Relaxed structures: ZrSnO4

In ZrSnO4, a fraction x of the Zr atoms was replaced by Hf. Every composition used one cell of 12 atoms with 2 of these sites, and the atoms and the lattice relaxed.

HfZrSn2O8 (C2), relaxed in PBEsol:
{"group": "C2", "cell": {"a": 6.844, "b": 10.537, "c": 5.054, "beta": 131.72}, "sites": [["Hf", "2b", 0, 0.1357, 0.5], ["O", "4c", 0.1787, 0.2834, 0.9075], ["O", "4c", 0.1809, 0.716, 0.4111], ["O", "4c", 0.2392, 0.0302, 0.9933], ["O", "4c", 0.2397, 0.9704, 0.4953], ["Sn", "2a", 0, 0.4002, 0], ["Sn", "2b", 0, 0.5996, 0.5], ["Zr", "2a", 0, 0.8643, 0]]}

HfSnO4 (C2/c), relaxed in r2SCAN:
{"group": "C2/c", "cell": {"a": 6.84, "b": 10.555, "c": 5.047, "beta": 131.74}, "sites": [["Hf", "4e", 0, 0.1366, 0.75], ["O", "8f", 0.1786, 0.285, 0.1586], ["O", "8f", 0.2413, 0.031, 0.2418], ["Sn", "4e", 0, 0.4013, 0.25]]}

HfSnO4 (C2/c), relaxed in PBEsol:
{"group": "C2/c", "cell": {"a": 6.844, "b": 10.513, "c": 5.049, "beta": 131.81}, "sites": [["Hf", "4e", 0, 0.1355, 0.75], ["O", "8f", 0.1799, 0.2836, 0.1584], ["O", "8f", 0.2383, 0.0298, 0.2439], ["Sn", "4e", 0, 0.3998, 0.25]]}
